Monoclinic TiVPtS6 from first principles

TiVPtS6 was derived from TiVPtSe6 (Cm; itself made from PtSe2 by substitution) by replacing Se by S.

Method
VASP relaxed the cell in r2SCAN+D3(BJ), with PBE PAW potentials (S, Ti_sv, V_sv, Pt), a 500 eV cutoff, Gaussian smearing of 0.1 eV.

Computing times, on virtual CPUs of a shared Intel Xeon server
Method | k-points | One run
r2SCAN+D3(BJ) (VASP) | 10×10×4 | not given
r2SCAN+D3(BJ) (GPAW) | 10×10×4 | 23 min on 8 CPUs
MS-B86bl (VASP) | 10×10×4 | not given
PBEsol+DMFT (w2dynamics) | 10×10×4 | not given
One run is the wall time to compute the 9-atom cell from scratch, at fixed geometry with those k-points, plus any analysis of its bands, orbitals and charges, which differs between methods. DMFT's k-points and times are for primitive cells, which can have fewer atoms, and one run covers its bands and all the iterations of its loop.

The formation energy's elemental references include the S8 molecule. The spins were started parallel, and another order may lie lower.

Structure
The crystal is monoclinic (Cm). Its primitive cell in extended XYZ format, in Å:
9
Lattice="6.4192 -1.6982 -0.1725 6.4192 1.6982 -0.1725 -2.1233 0 7.7443" pbc="T T T"
Ti 7.898 0 2.437
V 0.049 0 0.155
S 2.191 0 0.982
S 8.641 0 6.298
S 4.914 0 6.105
S 0.605 0 4.04
S 10.087 0 3.297
S 5.631 0 1.332
Pt 2.845 0 4.951

Ti has 6 S at 2.35 to 2.52 Å; V has 6 S at 2.30 to 2.47 Å; Pt has 6 S at 2.36 to 2.42 Å.

Properties
Formation energy (eV/atom): r2SCAN+D3(BJ) gives −1.011
Spin moment per atom (μB): r2SCAN+D3(BJ) gives 0.11
Volume per atom (Å³): r2SCAN+D3(BJ) gives 18.62

It has no band gap in r2SCAN+D3(BJ). Dynamical mean-field theory (PBEsol+DMFT in w2dynamics; U = 3.7 eV and J = 0.57 eV on Ti d; U = 4.9 eV and J = 0.64 eV on V d; a static U of 3 eV on S p) describes the paramagnet at 600 K. Such results depend on U and J, and some true Mott insulators stay metals. The paramagnet is a metal whose quasiparticles are damped, so its mass enhancement is rough. It has a mass enhancement of 1.8 and unscreened d moments of up to 0.9 μB.